Relaxed structures: Si3N4

A uniaxial stress strained Si3N4 along [0001]. Positive strain is tensile. The atoms and the rest of the lattice relaxed, so that the only stress is the imposed one.

Si3N4 (P63/m), -1% uniaxial strain along [0001], relaxed in PBEsol (VASP):
{"group": "P6_3/m", "cell": {"a": 7.641, "c": 2.882}, "sites": [["N", "2d", "1/3", "2/3", 0.75], ["N", "6h", 0.0286, 0.3299, 0.25], ["Si", "6h", 0.1741, 0.4069, 0.75]]}

Si3N4 (P63/m), +1% uniaxial strain along [0001], relaxed in PBEsol (VASP):
{"group": "P6_3/m", "cell": {"a": 7.613, "c": 2.94}, "sites": [["N", "2d", "1/3", "2/3", 0.75], ["N", "6h", 0.0306, 0.33, 0.25], ["Si", "6h", 0.1738, 0.4059, 0.75]]}

Si3N4 (P63/m), +2% uniaxial strain along [0001], relaxed in PBEsol (VASP):
{"group": "P6_3/m", "cell": {"a": 7.598, "c": 2.969}, "sites": [["N", "2d", "1/3", "2/3", 0.75], ["N", "6h", 0.0316, 0.33, 0.25], ["Si", "6h", 0.1737, 0.4053, 0.75]]}

Si3N4 (P63/m), +2% uniaxial strain along [0001], other dimensions held, relaxed in PBEsol (VASP):
{"group": "P6_3/m", "cell": {"a": 7.627, "c": 2.969}, "sites": [["N", "2d", "1/3", "2/3", 0.75], ["N", "6h", 0.0318, 0.3301, 0.25], ["Si", "6h", 0.1743, 0.4055, 0.75]]}
